Relaxed structures: PtClBr

A second layer was laid on a sheet of PtClBr, in different stackings. The atoms and the in-plane lattice relaxed, and the threefold axis kept the layers from sliding.

A sheet of PtClBr, relaxed in PBE+D3(BJ) (VASP):
3
Lattice="3.7856 0 0 -1.8928 3.2785 0 0 0 15.7156" pbc="T T F"
Br 0 2.186 6.486
Pt 0 0 7.954
Cl 1.893 1.093 9.212

A sheet of PtClBr, two layers, parallel, Br over Br, relaxed in PBE+D3(BJ) (VASP) (doubtful):
6
Lattice="3.867 0 0 -1.9335 3.349 0 0 0 21.4643" pbc="T T F"
Br 1.934 1.116 6.917
Pt 0 2.233 8.282
Cl 0 0 9.524
Br 1.934 1.116 11.975
Pt 0 2.233 13.356
Cl 0 0 14.549

A sheet of PtClBr, two layers, parallel, Br over Cl, relaxed in PBE+D3(BJ) (VASP):
6
Lattice="3.7697 0 0 -1.8849 3.2647 0 0 0 22.1643" pbc="T T F"
Br 1.885 1.088 6.648
Pt 0 2.176 8.12
Cl 0 0 9.41
Br 0 0 12.766
Pt 1.885 1.088 14.243
Cl 0 2.176 15.514

A sheet of PtClBr, two layers, turned 180°, Br over Br, relaxed in PBE+D3(BJ) (VASP) (doubtful):
6
Lattice="3.804 0 0 -1.902 3.2943 0 0 0 21.4643" pbc="T T F"
Br 1.902 1.098 6.742
Pt 0 2.196 8.183
Cl 0 0 9.441
Br 1.902 1.098 12.029
Pt 0 0 13.482
Cl 0 2.196 14.725

A sheet of PtClBr, two layers, turned 180°, Br over Pt, relaxed in PBE+D3(BJ) (VASP):
6
Lattice="3.7693 0 0 -1.8847 3.2643 0 0 0 21.4643" pbc="T T F"
Br 1.885 1.088 6.634
Pt 0 2.176 8.098
Cl 0 0 9.42
Br 0 2.176 12.081
Pt 1.885 1.088 13.538
Cl 0 0 14.83
